Relaxed structures: Mn2P2S3Se3

Biaxial strain was applied to Mn2P2S3Se3 in the (0001) plane. Positive strain is tensile. The atoms and the rest of the lattice relaxed, so that the only stress is the imposed one.

Mn2P2S3Se3 (R3), spin-polarized, relaxed in r2SCAN+rVV10 (VASP):
{"group": "R3", "cell": {"a": 6.198, "c": 19.689}, "sites": [["Mn", "3a", 0, 0, 0.1728], ["Mn", "3a", 0, 0, 0.8379], ["P", "3a", 0, 0, 0.4428], ["P", "3a", 0, 0, 0.5549], ["S", "9b", 0.0018, 0.3173, 0.5825], ["Se", "9b", 0.0089, 0.6727, 0.748]]}

Mn2P2S3Se3 (R3), -0.5% biaxial strain in the (0001) plane, spin-polarized, relaxed in r2SCAN+rVV10 (VASP):
{"group": "R3", "cell": {"a": 6.167, "c": 19.737}, "sites": [["Mn", "3a", 0, 0, 0.1728], ["Mn", "3a", 0, 0, 0.8379], ["P", "3a", 0, 0, 0.4429], ["P", "3a", 0, 0, 0.5548], ["S", "9b", 0.0018, 0.3184, 0.5826], ["Se", "9b", 0.0099, 0.6738, 0.748]]}

Mn2P2S3Se3 (R3), -0.5% biaxial strain in the (0001) plane, spin-polarized, relaxed in rev-vdW-DF2 (VASP):
{"group": "R3", "cell": {"a": 6.145, "c": 19.456}, "sites": [["Mn", "3a", 0, 0, 0.1735], ["Mn", "3a", 0, 0, 0.8394], ["P", "3a", 0, 0, 0.4407], ["P", "3a", 0, 0, 0.5551], ["S", "9b", 0.0009, 0.3228, 0.5833], ["Se", "9b", 0.0174, 0.6818, 0.7471]]}

Mn2P2S3Se3 (R3), +0.5% biaxial strain in the (0001) plane, spin-polarized, relaxed in r2SCAN+rVV10 (VASP):
{"group": "R3", "cell": {"a": 6.229, "c": 19.643}, "sites": [["Mn", "3a", 0, 0, 0.1728], ["Mn", "3a", 0, 0, 0.8378], ["P", "3a", 0, 0, 0.4427], ["P", "3a", 0, 0, 0.555], ["S", "9b", 0.0019, 0.3163, 0.5824], ["Se", "9b", 0.0079, 0.6717, 0.7481]]}

Mn2P2S3Se3 (R3), +0.5% biaxial strain in the (0001) plane, spin-polarized, relaxed in rev-vdW-DF2 (VASP):
{"group": "R3", "cell": {"a": 6.206, "c": 19.35}, "sites": [["Mn", "3a", 0, 0, 0.1736], ["Mn", "3a", 0, 0, 0.8392], ["P", "3a", 0, 0, 0.4405], ["P", "3a", 0, 0, 0.5553], ["S", "9b", 0.0012, 0.3209, 0.5831], ["Se", "9b", 0.0156, 0.6796, 0.7474]]}

Mn2P2S3Se3 (R3), +1% biaxial strain in the (0001) plane, spin-polarized, relaxed in r2SCAN+rVV10 (VASP):
{"group": "R3", "cell": {"a": 6.26, "c": 19.594}, "sites": [["Mn", "3a", 0, 0, 0.1729], ["Mn", "3a", 0, 0, 0.8377], ["P", "3a", 0, 0, 0.4427], ["P", "3a", 0, 0, 0.5551], ["S", "9b", 0.0021, 0.3154, 0.5824], ["Se", "9b", 0.007, 0.6704, 0.7482]]}

Mn2P2S3Se3 (R3), +1% biaxial strain in the (0001) plane, other dimensions held, spin-polarized, relaxed in r2SCAN+rVV10 (VASP):
{"group": "R3", "cell": {"a": 6.26, "c": 19.687}, "sites": [["Mn", "3a", 0, 0, 0.1728], ["Mn", "3a", 0, 0, 0.8378], ["P", "3a", 0, 0, 0.4429], ["P", "3a", 0, 0, 0.5548], ["S", "9b", 0.0019, 0.3152, 0.582], ["Se", "9b", 0.0069, 0.6706, 0.7485]]}

Mn2P2S3Se3 (R3), +1% biaxial strain in the (0001) plane, other dimensions held, spin-polarized, relaxed in rev-vdW-DF2 (VASP):
{"group": "R3", "cell": {"a": 6.237, "c": 19.401}, "sites": [["Mn", "3a", 0, 0, 0.1609], ["Mn", "3a", 0, 0, 0.8264], ["P", "3a", 0, 0, 0.4448], ["P", "3a", 0, 0, 0.5593], ["S", "9b", 0.0147, 0.3468, 0.084], ["Se", "9b", 0.0027, 0.6548, 0.5855]]}
